Crystal record: CsBr2Cl (P4/mmm)

The starting structure is that of CsBr2F (P4/mmm), with F replaced by Cl.

How was it computed?
The geometry is from PBEsol (VASP, 450 eV cutoff) under symmetry constraints. Single-point runs followed with G0W0@PBE (ABINIT) and r2SCAN (GPAW). Values from the machine-learned potential PET-MAD-S 1.6 follow a separate relaxation.

Computing times, on virtual CPUs of a shared server
Method | k-points | One run
PBEsol (VASP) | 6×6×4 | not given
r2SCAN (GPAW) | 6×6×4 | 4.6 min on 2 CPUs
HSE06@PBE (GPAW) | 4×4×2 | 1.8 min on 2 CPUs
G0W0@PBE (ABINIT) | 3×3×2 | not given
PET-MAD-S 1.6 | n/a | under 1 s on 1 CPU
One run is the wall time to compute the 4-atom cell from scratch, at fixed geometry with those k-points, plus any analysis of its bands, orbitals and charges, which differs between methods.

A machine-learned potential finds that this structure, once disturbed, distorts and gains at least 27 meV per atom. The G0W0@PBE k-mesh misses a band edge, which was reached by a step of 0.11 eV along the PBEsol bands. The formation energy's elemental references include the Br2 molecule. A review of the runs doubts the band gap from HSE06@PBE (GPAW), as the step to a band edge, which was taken from another method's bands, may not hold here.

What does the calculation predict?
Property | PBEsol | G0W0@PBE | PET-MAD-S 1.6 | r2SCAN
Band gap (eV) | 1.69 | 3.64 | n/a | 2.05
Formation energy (eV/atom) | −1.136 | n/a | −1.234 | n/a
Volume per atom (Å³) | 46.05 | n/a | 48.02 | n/a

In PBEsol the gap is nearly direct; the valence edge is mainly Br p; the conduction edge is mainly Br p.

What is known of its stability?
At 0 K, PET-MAD-S 1.6 finds almost no stiffness against one strain.

Where are the atoms?
data_CsBr2Cl
_symmetry_space_group_name_H-M 'P4/mmm'
_symmetry_Int_Tables_number 123
_cell_length_a 4.796
_cell_length_b 4.796
_cell_length_c 8.007
_cell_angle_alpha 90
_cell_angle_beta 90
_cell_angle_gamma 90
loop_
_atom_site_label
_atom_site_fract_x
_atom_site_fract_y
_atom_site_fract_z
Cl1 0.5 0.5 0
Br1 0.5 0.5 0.3504
Cs1 0 0 0

Cs has 4 Cl at 3.39 Å.